Relaxed structures: TlIn

Films of TlIn with (10-10) faces were cut to different thicknesses. Each has the bulk's composition, and bare surfaces. Indices refer to the conventional cell of the ordered crystal (R-3m). On the cubic axes of the simpler crystal in which In and Tl aren't told apart, (10-10) is of the type {211}. The in-plane lattice was held at the bulk's, and all atoms relaxed.

The (10-10) surface of TlIn (R-3m), 4.0 Å film, relaxed in PBE (VASP):
8
Lattice="16.9711 0 0 0 3.4579 0 0 0 15.9949" pbc="T T F"
Tl 14.3 1.729 6.139
In 4.52 1.729 7.33
In 11.945 0 7.54
Tl 9.249 1.729 7.582
Tl 2.065 0 8.413
In 16.341 1.729 8.455
In 6.794 0 8.665
Tl 13.985 0 9.856

The (10-10) surface of TlIn (R-3m), 5.0 Å film, relaxed in PBE (VASP):
10
Lattice="16.9711 0 0 0 3.4579 0 0 0 16.9932" pbc="T T F"
Tl 13.882 1.729 6.787
In 5.326 1.729 7.009
Tl 2.546 0 7.139
In 11.159 0 7.271
In 0 1.729 8.497
Tl 8.486 1.729 8.497
In 5.812 0 9.722
Tl 14.425 0 9.854
In 11.645 1.729 9.984
Tl 3.089 1.729 10.206

The (10-10) surface of TlIn (R-3m), 6.0 Å film, relaxed in PBE (VASP):
12
Lattice="16.9711 0 0 0 3.4579 0 0 0 17.9915" pbc="T T F"
Tl 13.549 1.729 7.221
In 5.012 1.729 7.349
Tl 2.238 0 7.479
Tl 8.148 1.729 7.498
In 10.85 0 7.677
In 16.489 1.729 8.066
In 6.139 0 9.925
In 11.778 1.729 10.315
Tl 14.48 0 10.493
Tl 3.419 1.729 10.513
In 0.645 0 10.642
Tl 9.079 0 10.77

The (10-10) surface of TlIn (R-3m), 7.0 Å film, relaxed in PBE (VASP):
14
Lattice="16.9711 0 0 0 3.4579 0 0 0 18.9897" pbc="T T F"
Tl 13.423 1.729 6.527
In 5.138 1.729 6.663
Tl 8.27 1.729 7.778
In 16.618 1.729 7.825
Tl 2.49 0 8.04
In 11.04 0 8.322
In 5.657 0 9.495
Tl 14.143 0 9.495
In 0.274 0 10.668
Tl 8.824 0 10.949
Tl 3.044 1.729 11.212
In 11.667 1.729 11.165
In 6.177 1.729 12.326
Tl 14.862 1.729 12.463
